Relaxed structures: CsOs2O6

In CsOs2O6, one Cs atom in 4 was replaced by K, Rb or Sr. All runs used one cell of 36 atoms, in which the atoms and the lattice relaxed.

CsOs2O6 (I41/amd), relaxed in PBE (VASP):
{"group": "I4_1/amd", "origin": 2, "cell": {"a": 7.268, "c": 10.278}, "sites": [["Cs", "4b", 0, 0.25, 0.375], ["O", "8e", 0, 0.25, 0.064], ["O", "16g", 0.1889, 0.0611, 0.875], ["Os", "8c", 0, 0, 0]]}

K substituting for Cs in CsOs2O6 (I41/amd), 1 in 4, relaxed in PBE (VASP):
{"group": "P-4m2", "cell": {"a": 7.248, "c": 10.266}, "sites": [["Cs", "1b", 0.5, 0.5, 0], ["Cs", "2g", 0, 0.5, 0.749], ["K", "1d", 0, 0, 0.5], ["O", "2e", 0, 0, 0.1836], ["O", "2f", 0.5, 0.5, 0.3256], ["O", "2g", 0, 0.5, 0.053], ["O", "2g", 0, 0.5, 0.4477], ["O", "4h", 0.1928, 0.1928, 0], ["O", "4i", 0.301, 0.301, 0.5], ["O", "8l", 0.1858, 0.315, 0.25], ["Os", "4j", 0, 0.251, 0.1246], ["Os", "4k", 0.2483, 0.5, 0.3776]]}

Rb substituting for Cs in CsOs2O6 (I41/amd), 1 in 4, relaxed in PBE (VASP):
{"group": "P-4m2", "cell": {"a": 7.254, "c": 10.271}, "sites": [["Cs", "1b", 0.5, 0.5, 0], ["Cs", "2g", 0, 0.5, 0.7494], ["O", "2e", 0, 0, 0.1819], ["O", "2f", 0.5, 0.5, 0.3236], ["O", "2g", 0, 0.5, 0.053], ["O", "2g", 0, 0.5, 0.4475], ["O", "4h", 0.1934, 0.1934, 0], ["O", "4i", 0.3029, 0.3029, 0.5], ["O", "8l", 0.1855, 0.3149, 0.25], ["Os", "4j", 0, 0.251, 0.1242], ["Os", "4k", 0.2486, 0.5, 0.377], ["Rb", "1d", 0, 0, 0.5]]}

Sr substituting for Cs in CsOs2O6 (I41/amd), 1 in 4, relaxed in PBE (VASP):
{"group": "P-4m2", "cell": {"a": 7.226, "c": 10.206}, "sites": [["Cs", "1b", 0.5, 0.5, 0], ["Cs", "2g", 0, 0.5, 0.7547], ["O", "2e", 0, 0, 0.2132], ["O", "2f", 0.5, 0.5, 0.3398], ["O", "2g", 0, 0.5, 0.0639], ["O", "2g", 0, 0.5, 0.4487], ["O", "4h", 0.183, 0.183, 0], ["O", "4i", 0.2879, 0.2879, 0.5], ["O", "8l", 0.1908, 0.3103, 0.2515], ["Os", "4j", 0, 0.2492, 0.1279], ["Os", "4k", 0.2476, 0.5, 0.3805], ["Sr", "1d", 0, 0, 0.5]]}
